Relaxed structures: Hf2ZrTiO8

One point defect at a time was put into Hf2ZrTiO8: O vacancy (4-fold site); Hf vacancy; O interstitial. The perfect cell has 24 atoms. Its lattice was held, and the atoms relaxed.

Hf2ZrTiO8 (I-42m), relaxed in r2SCAN (VASP):
{"group": "I-42m", "cell": {"a": 5.01, "c": 10.412}, "sites": [["Hf", "4d", 0, 0.5, 0.25], ["O", "8i", 0.2106, 0.2106, 0.1578], ["O", "8i", 0.2237, 0.2237, 0.4072], ["Ti", "2b", 0, 0, 0.5], ["Zr", "2a", 0, 0, 0]]}

A neutral O vacancy (4-fold site) in Hf2ZrTiO8 (I-42m), 24-atom cell, relaxed in r2SCAN (VASP) (doubtful: the result may have an error that comes from the set-up or the analysis):
23
Lattice="-2.5049 2.5049 -5.2062 2.5049 -2.5049 -5.2062 -5.0097 -5.0097 0" pbc="T T T"
Zr -2.516 -2.516 -10.355
O -1.402 -1.402 -8.787
O -3.51 -3.51 -8.647
Hf -0.053 -2.533 -7.775
Hf -2.533 -0.053 -7.775
O -3.973 -6.036 -6.877
O -6.036 -3.973 -6.877
O -1.188 -3.924 -6.783
O -3.924 -1.188 -6.783
O -1.399 -1.399 -6.165
Ti -2.616 -2.616 -5.242
Zr -0.039 -0.039 -5.23
O -3.553 -6.345 -4.279
O -6.345 -3.553 -4.279
O -1.338 -3.59 -4.207
O -3.59 -1.338 -4.207
O -3.855 -3.855 -3.732
O -0.959 -0.959 -3.456
Hf -2.56 -5.001 -2.648
Hf -5.001 -2.56 -2.648
O -3.909 -3.909 -1.03
O -1.175 -1.175 -0.957
Ti -0.026 -0.026 -0.032

A neutral Hf vacancy in Hf2ZrTiO8 (I-42m), 24-atom cell, relaxed in r2SCAN (VASP):
23
Lattice="-2.5049 2.5049 -5.2062 2.5049 -2.5049 -5.2062 -5.0097 -5.0097 0" pbc="T T T"
O -3.789 -3.694 -9.215
O -1.647 -1.717 -8.481
Hf 0 -2.505 -7.792
Hf -2.505 0 -7.807
O -0.884 0.782 -6.948
O -0.891 -3.671 -6.484
O -3.713 -3.481 -6.476
O 0.891 -1.338 -6.484
O -1.949 -1.145 -5.637
O -3.061 1.145 -5.637
Ti -2.525 -7.04 -5.29
Ti -2.485 -2.98 -5.29
Zr -4.979 -4.907 -5.198
Zr -5.041 -0.103 -5.198
O -3.033 -1.212 -4.621
O -1.977 1.212 -4.621
O -1.262 -3.689 -4.098
O 1.262 -1.321 -4.098
O -3.725 -3.821 -4.009
O -0.858 -0.788 -3.274
Hf -2.505 -5.01 -2.676
O -1.621 -3.287 -1.742
O -3.802 -4.033 -1.269

A neutral Hf vacancy in Hf2ZrTiO8 (I-42m), 24-atom cell, relaxed in PBEsol (Quantum ESPRESSO):
23
Lattice="-2.5028 2.5028 -5.1741 2.5028 -2.5028 -5.1741 -5.0055 -5.0055 0" pbc="T T T"
O -3.765 -3.715 -9.152
O -1.65 -1.715 -8.449
Hf 0 -2.503 -7.747
Hf -2.503 0 -7.747
O -0.868 0.773 -6.896
O -0.895 -3.668 -6.433
O -3.695 -3.491 -6.444
O 0.895 -1.337 -6.433
O -1.956 -1.144 -5.612
O -3.049 1.144 -5.612
Ti -2.518 -7.035 -5.255
Ti -2.488 -2.976 -5.255
Zr -4.964 -4.897 -5.159
Zr -5.047 -0.109 -5.159
O -3.029 -1.209 -4.601
O -1.977 1.209 -4.601
O -1.284 -3.715 -4.061
O 1.284 -1.29 -4.061
O -3.743 -3.793 -3.978
O -0.852 -0.788 -3.275
Hf -2.503 -5.006 -2.671
O -1.634 -3.276 -1.721
O -3.813 -4.017 -1.27

A neutral O interstitial in Hf2ZrTiO8 (I-42m), 24-atom cell, relaxed in r2SCAN (VASP):
25
Lattice="-2.5049 2.5049 -5.2062 2.5049 -2.5049 -5.2062 -5.0097 -5.0097 0" pbc="T T T"
O -3.724 -3.401 -8.794
O -1.542 -1.547 -8.798
Hf -2.689 -4.938 -7.892
Hf 0.013 -2.417 -7.763
O -1.27 -3.816 -6.913
O -3.971 -0.994 -6.928
O -3.936 -6.038 -6.772
O -1.23 1.154 -6.753
O -3.749 -3.665 -6.289
O -1.334 -1.314 -6.283
Ti -2.48 -2.561 -5.501
Zr -0.147 -4.887 -5.281
Ti 2.438 -2.453 -5.289
Zr -5.057 -4.957 -5.169
O -4.248 -1.682 -4.548
O -1.36 -3.419 -4.35
O -6.482 -3.51 -4.187
O 1.333 -1.431 -4.218
O -2.904 -1.224 -4.223
O -3.984 -3.91 -3.588
O -0.879 -0.838 -3.431
Hf 0.006 -2.509 -2.685
Hf -2.647 -4.957 -2.544
O -3.936 -3.811 -1.007
O -1.328 -1.01 -0.95

A neutral O interstitial in Hf2ZrTiO8 (I-42m), 24-atom cell, relaxed in PBEsol (Quantum ESPRESSO):
25
Lattice="-2.5028 2.5028 -5.1741 2.5028 -2.5028 -5.1741 -5.0055 -5.0055 0" pbc="T T T"
O -3.713 -3.406 -8.774
O -1.546 -1.564 -8.759
Hf -2.683 -4.94 -7.842
Hf 0.017 -2.409 -7.709
O -1.272 -3.807 -6.852
O -3.995 -0.975 -6.884
O -3.938 -6.023 -6.694
O -1.232 1.154 -6.684
O -3.754 -3.648 -6.274
O -1.35 -1.307 -6.251
Ti -2.477 -2.57 -5.462
Zr -0.148 -4.884 -5.26
Ti 2.44 -2.445 -5.25
Zr -5.058 -4.948 -5.141
O -4.224 -1.676 -4.523
O -1.356 -3.422 -4.315
O 1.343 -1.432 -4.169
O -2.881 -1.244 -4.177
O -6.485 -3.51 -4.143
O -3.977 -3.904 -3.6
O -0.867 -0.83 -3.417
Hf 0.008 -2.517 -2.666
Hf -2.644 -4.965 -2.54
O -3.946 -3.807 -1.024
O -1.322 -1 -0.941
